Computed properties of ZnCdHg2SeTe3 (Pmm2)

ZnCdHg2SeTe3 was derived from Cd2Hg2SeTe3 (Pmm2; itself made from HgTe by substitution) by replacing 50% of the Cd by Zn in an ordered pattern.

How was it computed?
The geometry is from HSE06 (our DFT code, 420 eV cutoff) under symmetry constraints. Values from r2SCAN (our DFT code) and the machine-learned potential PET-OMat-S follow a separate relaxation.

Computing times, on virtual CPUs of a shared AMD EPYC server
Method | k-points | One run
HSE06 (our DFT code) | 5×3×4 | 78 s on 2 CPUs
r2SCAN (our DFT code) | 5×3×4 | 65 s on 1 CPU
MS2 (GPAW) | 5×3×4 | not given
PBE0 (our DFT code) | 4×2×3 | 88 s on 2 CPUs
PET-OMat-S | n/a | under 1 s on 1 CPU
One run is the wall time to compute the 8-atom cell from scratch, at fixed geometry with those k-points, plus any analysis of its bands, orbitals and charges, which differs between methods. Semilocal runs correct the energies, forces and stresses of PBE0 (our DFT code) for a coarse k-mesh, and a single run's time leaves them out.

Spin-orbit coupling is left out of the properties listed below, though the crystal holds Hg and Te.

Where are the atoms?
The crystal is orthorhombic (Pmm2). Its primitive cell in fractional coordinates:
a, b, c = 4.486, 9.048, 6.313 Å; α, β, γ = 90°, 90°, 90°
Se 0.5 0 0.7784
Zn 0 0 0.9793
Cd 0 0.5 0.0084
Te 0 0.7677 0.2379
Te 0.5 0.5 0.7402
Te 0 0.2323 0.2379
Hg 0.5 0.7692 0.5089
Hg 0.5 0.2308 0.5089

What does the calculation predict?
Property | Method and value
Band gap (eV) | HSE06 gives 0.58, r2SCAN gives 0.17
Formation energy (eV/atom) | HSE06 gives −0.449, r2SCAN gives −0.390, PET-OMat-S gives −0.320
Volume per atom (Å³) | HSE06 gives 32.03, r2SCAN gives 31.92, PET-OMat-S gives 33.16
Bulk modulus (GPa) | PET-OMat-S gives 37

PBE0 typically makes a semiconductor's gap 0.5 eV too wide. The hybrid PBE0 in our DFT code disagrees on the band gap, giving 1.19 eV.

What is known of its stability?
At 0 K, HSE06 finds no imaginary vibration at the zone centre, though local-orbital rev-vdW-DF2 in the program CP2K finds it unstable, with imaginary vibration at the zone centre (down to 111i cm⁻¹). Its HSE06 energy of mixing from Cd2Hg2SeTe3 and Zn2Hg2SeTe3 in the Pmm2 structure is +8 meV/atom.